Crystal record: Sc2Se3 (Pnma)

Sc2Se3 was built from Sb2Se3 (Pnma) by replacing Sb by Sc.

r2SCAN+rVV10: meta-GGA DFT (our DFT code), gave the structure
HSE06: hybrid DFT (our DFT code), at the r2SCAN+rVV10 geometry
rVV10: plane-wave DFT (our DFT code), relaxed for itself
TASK: meta-GGA DFT (VASP), at the r2SCAN+rVV10 geometry

Computing times, on virtual CPUs of a shared AMD EPYC server
Method | k-points | One run
r2SCAN+rVV10 (our DFT code) | 2×5×2 | 52 s on 2 CPUs
r2SCAN+rVV10 (VASP) | 2×5×2 | not given
rVV10 (our DFT code) | 2×5×2 | 30 s on 2 CPUs
SCAN (VASP) | 2×5×2 | not given
TASK (VASP) | 2×5×2 | not given
HSE06 (our DFT code) | 1×3×1 | 55 s on 1 CPU
PBE0 (our DFT code) | 1×3×1 | 66 s on 1 CPU
One run is the wall time to compute the 20-atom cell from scratch, at fixed geometry with those k-points, plus any analysis of its bands, orbitals and charges, which differs between methods.

TASK is a meta-GGA for band gaps, whose exchange depends strongly on the kinetic energy density, with LDA correlation.

Orthorhombic, Pnma (No. 62), with a = 10.547 Å, b = 3.769 Å, c = 10.553 Å
Se 4c (0.0443, 1/4, 0.6264), 4c (0.2229, 1/4, 0.3101), 4c (0.1171, 3/4, 0.0558)
Sc 4c (0.4830, 1/4, 0.3125), 4c (0.1936, 3/4, 0.4995)

Sc has 7 Se at 2.74 to 2.84 Å.

At 0 K, r2SCAN+rVV10 finds no imaginary vibration at the zone centre.

Property | Method and value
Band gap (eV) | r2SCAN+rVV10 gives 0.44, HSE06 gives 0.89, rVV10 gives 0.27, TASK gives 0.81
Formation energy (eV/atom) | r2SCAN+rVV10 gives −1.879, rVV10 gives −1.591
Volume per atom (Å³) | r2SCAN+rVV10 gives 20.98, rVV10 gives 21.77
Bulk modulus (GPa) | rVV10 gives 72
Harmonic-mean electron mass (m_e) | r2SCAN+rVV10 gives 0.555, TASK gives 0.529
Harmonic-mean hole mass (m_e) | r2SCAN+rVV10 gives 0.55, TASK gives 0.55
Shear modulus (GPa) | rVV10 gives 35

In r2SCAN+rVV10 the gap is direct; the valence edge is mainly Se p; the conduction edge is mainly Sc d. PBE0 typically makes a semiconductor's gap 0.5 eV too wide. The hybrid PBE0 in our DFT code disagrees on the band gap, giving 1.58 eV.